Relaxed structures: Ge6TeSe3S2

Biaxial strain was applied to Ge6TeSe3S2 in the (001) plane. Positive strain is tensile. Indices refer to the conventional cell of the ordered crystal (P1). The atoms and the rest of the lattice relaxed, so that the only stress is the imposed one.

Ge6TeSe3S2 (P1), -1% biaxial strain in the (001) plane, relaxed in PBEsol (GPAW):
12
Lattice="1.1116 -6.6457 0.0023 1.1843 3.4396 5.8157 -6.7099 0.0002 -0.0212" pbc="T T T"
S -1.044 -2.568 0.754
Ge -2.204 -4.878 0.923
Te -4.441 -0.859 1.637
Ge 1.018 -3.359 1.87
Se -1.101 0.737 2.588
Ge -2.075 -1.696 2.882
S -3.291 -4.2 3.658
Ge 1.127 0.181 3.968
Se 0.045 -2.473 4.571
Ge -2.291 1.757 4.739
Se -3.307 -0.83 5.486
Ge -5.517 3.389 5.721

Ge6TeSe3S2 (P1), -2% biaxial strain in the (001) plane, relaxed in PBEsol (GPAW):
12
Lattice="1.1004 -6.5786 0.0157 1.1862 3.3953 5.8557 -6.6421 0.0002 -0.0367" pbc="T T T"
S -1.028 -2.531 0.758
Ge -2.178 -4.828 0.923
Te -4.388 -0.845 1.642
Ge 1.017 -3.335 1.882
Se -1.089 0.73 2.61
Ge -2.056 -1.699 2.902
S -3.249 -4.153 3.696
Ge 1.117 0.163 3.998
Se 0.063 -2.447 4.611
Ge -2.253 1.723 4.768
Se -3.259 -0.825 5.515
Ge -5.454 3.333 5.749

Ge6TeSe3S2 (P1), -3% biaxial strain in the (001) plane, relaxed in PBEsol (GPAW):
12
Lattice="1.0892 -6.5115 0.0353 1.1861 3.3451 5.8961 -6.5743 0.0002 -0.0497" pbc="T T T"
S -1.013 -2.498 0.766
Ge -2.151 -4.777 0.929
Te -4.336 -0.834 1.653
Ge 1.015 -3.312 1.896
Se -1.079 0.719 2.634
Ge -2.034 -1.703 2.926
S -3.211 -4.113 3.746
Ge 1.107 0.146 4.029
Se 0.078 -2.43 4.656
Ge -2.216 1.688 4.8
Se -3.212 -0.828 5.548
Ge -5.391 3.276 5.782

Ge6TeSe3S2 (P1), -3% biaxial strain in the (001) plane, other dimensions held, relaxed in PBEsol (GPAW):
12
Lattice="1.0892 -6.5115 -0.0012 1.1436 3.3703 5.7721 -6.5743 0.0002 -0.0012" pbc="T T T"
S -1.035 -2.491 0.724
Ge -2.155 -4.771 0.946
Te -4.356 -0.828 1.629
Ge 1.01 -3.306 1.872
Se -1.092 0.725 2.557
Ge -2.06 -1.693 2.887
S -3.24 -4.092 3.618
Ge 1.091 0.163 3.955
Se 0.037 -2.406 4.528
Ge -2.236 1.704 4.73
Se -3.255 -0.803 5.439
Ge -5.436 3.299 5.71
